Relaxed structures: Ni3Cu3Sn2

A uniaxial stress strained Ni3Cu3Sn2 along [001]. Positive strain is tensile. Indices refer to the conventional cell of the ordered crystal (Pmm2). The atoms and the rest of the lattice relaxed, so that the only stress is the imposed one.

Ni3Cu3Sn2 (Pmm2), relaxed in PBE (VASP):
{"group": "Pmm2", "cell": {"a": 4.349, "b": 5.428, "c": 4.642}, "sites": [["Cu", "1b", 0, 0.5, 0.6937], ["Cu", "2h", 0.5, 0.2455, 0.8387], ["Ni", "1c", 0.5, 0, 0.3217], ["Ni", "2g", 0, 0.2482, 0.1629], ["Sn", "1a", 0, 0, 0.6569], ["Sn", "1d", 0.5, 0.5, 0.3244]]}

Ni3Cu3Sn2 (Pmm2), +1.2% uniaxial strain along [001], relaxed in PBE (VASP):
{"group": "Pmm2", "cell": {"a": 4.336, "b": 5.397, "c": 4.698}, "sites": [["Cu", "1b", 0, 0.5, 0.6948], ["Cu", "2h", 0.5, 0.246, 0.8411], ["Ni", "1c", 0.5, 0, 0.3223], ["Ni", "2g", 0, 0.2474, 0.1604], ["Sn", "1a", 0, 0, 0.6536], ["Sn", "1d", 0.5, 0.5, 0.3261]]}

Ni3Cu3Sn2 (Pmm2), +2.4% uniaxial strain along [001], relaxed in PBE (VASP):
{"group": "Pmm2", "cell": {"a": 4.319, "b": 5.371, "c": 4.754}, "sites": [["Cu", "1b", 0, 0.5, 0.6966], ["Cu", "2h", 0.5, 0.2465, 0.8435], ["Ni", "1c", 0.5, 0, 0.3223], ["Ni", "2g", 0, 0.2465, 0.158], ["Sn", "1a", 0, 0, 0.6504], ["Sn", "1d", 0.5, 0.5, 0.3276]]}

Ni3Cu3Sn2 (Pmm2), +3.6% uniaxial strain along [001], relaxed in PBE (VASP):
{"group": "Pmm2", "cell": {"a": 4.301, "b": 5.351, "c": 4.809}, "sites": [["Cu", "1b", 0, 0.5, 0.6993], ["Cu", "2h", 0.5, 0.2468, 0.8459], ["Ni", "1c", 0.5, 0, 0.3216], ["Ni", "2g", 0, 0.2457, 0.1557], ["Sn", "1a", 0, 0, 0.6467], ["Sn", "1d", 0.5, 0.5, 0.3292]]}

Ni3Cu3Sn2 (Pmm2), +3.6% uniaxial strain along [001], other dimensions held, relaxed in PBE (VASP):
{"group": "Pmm2", "cell": {"a": 4.349, "b": 5.428, "c": 4.809}, "sites": [["Cu", "1b", 0, 0.5, 0.6996], ["Cu", "2h", 0.5, 0.2461, 0.8445], ["Ni", "1c", 0.5, 0, 0.3218], ["Ni", "2g", 0, 0.2457, 0.1571], ["Sn", "1a", 0, 0, 0.6486], ["Sn", "1d", 0.5, 0.5, 0.3268]]}
